Crystal record: Au3Al2GaS6 (Cm)

This crystal was modelled from AuGaTe2 (R3m; itself made from ZnSe by substitution) by replacing 66.7% of the Ga by Al in an ordered pattern, then replacing Te by S.

How was it computed?
VASP relaxed the cell in PBEsol, with PBE PAW potentials (Al, S, Ga_d, Au), a 450 eV cutoff, Gaussian smearing of 0.1 eV. A copy was also relaxed with the machine-learned potential PET-OMat-S.

Computing times, on virtual CPUs of a shared server
Method | k-points | One run
PBEsol (VASP) | 6×6×6 | 3.6 min on 4 CPUs
PET-OMat-S | n/a | under 1 s on 1 CPU
One run is the wall time to compute the 12-atom cell from scratch, at fixed geometry with those k-points, plus any analysis of its bands, orbitals and charges, which differs between methods.

A machine-learned potential finds that this structure, once disturbed, distorts and gains at least 53 meV per atom. The density of states is a broadened average over interpolated bands, and can be 20% or more from the value at the Fermi level itself. The orbitals' densities at the program's own Fermi level add up to more than the PBEsol density of states. Two such values in three are over 10% too low, and some by half. The formation energy's elemental references include the S8 molecule.

Where are the atoms?
{"space_group": "Cm (No. 8)", "abc_angstrom": [6.927, 12.045, 6.632], "angles": [90, 110.66, 90], "sites": [["Al", "4b", 0.3416, 0.1663, 0.5286], ["Ga", "2a", 0.836, 0, 0.5138], ["S", "4b", 0.4648, 0.1661, 0.8884], ["S", "2a", 0.96, 0, 0.8817], ["S", "4b", 0.4745, 0.3238, 0.402], ["S", "2a", 0.4457, 0, 0.4001], ["Au", "4b", 0.3178, 0.3335, 0.9404], ["Au", "2a", 0.311, 0, 0.9356]]}

What does the calculation predict?
Property | PBEsol | PET-OMat-S
Formation energy (eV/atom) | −0.395 | −0.401
Volume per atom (Å³) | 21.57 | 23.29
Bulk modulus (GPa) | n/a | 35
Density of states within 0.4 eV of E_F (states/eV per atom) | 0.29 | n/a

It has no band gap in PBEsol, and the states at the Fermi level are mainly S p and Au d.

What is known of its stability?
At 0 K, PET-OMat-S finds no imaginary vibration in a supercell of 24 atoms.